Computed properties of NbTa3O8 (Immm)

This crystal was derived from NbV3O8 (Immm; itself made from VO2 by substitution) by replacing V by Ta.

Structure relaxed by PBEsol in the program VASP. Also run on that structure: LAK (VASP). Relaxed separately: the machine-learned potential PET-OMat-S.

Computing times, on virtual CPUs of a shared server
Method | k-points | One run
PBEsol (VASP) | 7×7×7 | 3 min on 2 CPUs
LAK (VASP) | 7×7×7 | 6.1 min on 4 CPUs
PET-OMat-S | n/a | under 1 s on 1 CPU
One run is the wall time to compute the 12-atom cell from scratch, at fixed geometry with those k-points, plus any analysis of its bands, orbitals and charges, which differs between methods.

A machine-learned potential finds that this structure, once disturbed, distorts and gains at least 19 meV per atom. The density of states is a broadened average over interpolated bands, and can be 20% or more from the value at the Fermi level itself.

Property | Method and value
Formation energy (eV/atom) | PBEsol gives −2.679
Volume per atom (Å³) | PBEsol gives 11.68, PET-OMat-S gives 12.07
Density of states within 0.4 eV of E_F (states/eV per atom) | PBEsol gives 0.42, LAK gives 0.37

It has no band gap in PBEsol, and the states at the Fermi level are mainly Ta d and Nb d.

At 0 K, PET-OMat-S finds it unstable, with imaginary vibration at the zone centre (down to 178i cm⁻¹).

data_NbTa3O8
_symmetry_space_group_name_H-M 'Immm'
_symmetry_Int_Tables_number 71
_cell_length_a 5.741
_cell_length_b 6.986
_cell_length_c 6.989
_cell_angle_alpha 90
_cell_angle_beta 90
_cell_angle_gamma 90
loop_
_atom_site_label
_atom_site_fract_x
_atom_site_fract_y
_atom_site_fract_z
O1 0.2459 0 0.2865
O2 0 0.2108 0
O3 0.5 0.2115 0
Ta1 0.2494 0 0
Ta2 0 0 0.5
Nb1 0 0.5 0